Relaxed structures: YPd2Ge2

In YPd2Ge2, every Ge atom was replaced by Sn or Pb. Each began in the structure of YPd2Ge2, and the atoms and the lattice relaxed within its symmetry.

YPd2Ge2 (I4/mmm), relaxed in r2SCAN (VASP):
{"group": "I4/mmm", "cell": {"a": 4.244, "c": 10.119}, "sites": [["Ge", "4e", 0, 0, 0.3802], ["Pd", "4d", 0, 0.5, 0.25], ["Y", "2a", 0, 0, 0]]}

YPd2Ge2 (I4/mmm), relaxed in PBEsol (VASP):
{"group": "I4/mmm", "cell": {"a": 4.198, "c": 10.11}, "sites": [["Ge", "4e", 0, 0, 0.3808], ["Pd", "4d", 0, 0.5, 0.25], ["Y", "2a", 0, 0, 0]]}

YPd2Ge2 (I4/mmm), relaxed in LDA (GPAW):
{"group": "I4/mmm", "cell": {"a": 4.16, "c": 10.021}, "sites": [["Ge", "4e", 0, 0, 0.3805], ["Pd", "4d", 0, 0.5, 0.25], ["Y", "2a", 0, 0, 0]]}

YPd2Ge2 (I4/mmm), relaxed in LAK (VASP):
{"group": "I4/mmm", "cell": {"a": 4.272, "c": 10.396}, "sites": [["Ge", "4e", 0, 0, 0.3827], ["Pd", "4d", 0, 0.5, 0.25], ["Y", "2a", 0, 0, 0]]}

YPd2Ge2 (I4/mmm), relaxed in r2SCAN-L (VASP):
{"group": "I4/mmm", "cell": {"a": 4.243, "c": 10.246}, "sites": [["Ge", "4e", 0, 0, 0.382], ["Pd", "4d", 0, 0.5, 0.25], ["Y", "2a", 0, 0, 0]]}

YPd2Sn2 (I4/mmm), unstable to distortion according to a learned potential, relaxed in PBEsol (VASP):
{"group": "I4/mmm", "cell": {"a": 4.457, "c": 10.794}, "sites": [["Pd", "4d", 0, 0.5, 0.25], ["Sn", "4e", 0, 0, 0.374], ["Y", "2a", 0, 0, 0]]}

YPd2Sn2 (I4/mmm), unstable to distortion according to a learned potential, relaxed in LDA (GPAW):
{"group": "I4/mmm", "cell": {"a": 4.408, "c": 10.687}, "sites": [["Pd", "4d", 0, 0.5, 0.25], ["Sn", "4e", 0, 0, 0.3742], ["Y", "2a", 0, 0, 0]]}

YPd2Pb2 (I4/mmm), unstable to distortion according to a learned potential, relaxed in PBEsol (VASP):
{"group": "I4/mmm", "cell": {"a": 4.632, "c": 10.829}, "sites": [["Pb", "4e", 0, 0, 0.3694], ["Pd", "4d", 0, 0.5, 0.25], ["Y", "2a", 0, 0, 0]]}

YPd2Pb2 (I4/mmm), unstable to distortion according to a learned potential, relaxed in LDA (GPAW):
{"group": "I4/mmm", "cell": {"a": 4.557, "c": 10.8}, "sites": [["Pb", "4e", 0, 0, 0.3707], ["Pd", "4d", 0, 0.5, 0.25], ["Y", "2a", 0, 0, 0]]}

YPd2Pb2 (I4/mmm), unstable to distortion according to a learned potential, relaxed in LAK (VASP) (doubtful: it relaxed to a cell whose proportions differ from the given one's by over 8%):
{"group": "I4/mmm", "cell": {"a": 4.578, "c": 12.079}, "sites": [["Pb", "4e", 0, 0, 0.3779], ["Pd", "4d", 0, 0.5, 0.25], ["Y", "2a", 0, 0, 0]]}

YPd2Pb2 (I4/mmm), unstable to distortion according to a learned potential, relaxed in r2SCAN-L (VASP):
{"group": "I4/mmm", "cell": {"a": 4.686, "c": 11.012}, "sites": [["Pb", "4e", 0, 0, 0.3697], ["Pd", "4d", 0, 0.5, 0.25], ["Y", "2a", 0, 0, 0]]}

YPd2Sn2 (I4/mmm), held on the lattice of YPd2Ge2, relaxed in r2SCAN (VASP):
{"group": "I4/mmm", "cell": {"a": 4.244, "c": 10.119}, "sites": [["Pd", "4d", 0, 0.5, 0.25], ["Sn", "4e", 0, 0, 0.3765], ["Y", "2a", 0, 0, 0]]}

YPd2Sn2 (I4/mmm), held on the lattice of YPd2Ge2, relaxed in PBEsol (VASP):
{"group": "I4/mmm", "cell": {"a": 4.198, "c": 10.11}, "sites": [["Pd", "4d", 0, 0.5, 0.25], ["Sn", "4e", 0, 0, 0.3775], ["Y", "2a", 0, 0, 0]]}

YPd2Sn2 (I4/mmm), held on the lattice of YPd2Ge2, relaxed in LDA (GPAW):
{"group": "I4/mmm", "cell": {"a": 4.16, "c": 10.021}, "sites": [["Pd", "4d", 0, 0.5, 0.25], ["Sn", "4e", 0, 0, 0.3776], ["Y", "2a", 0, 0, 0]]}
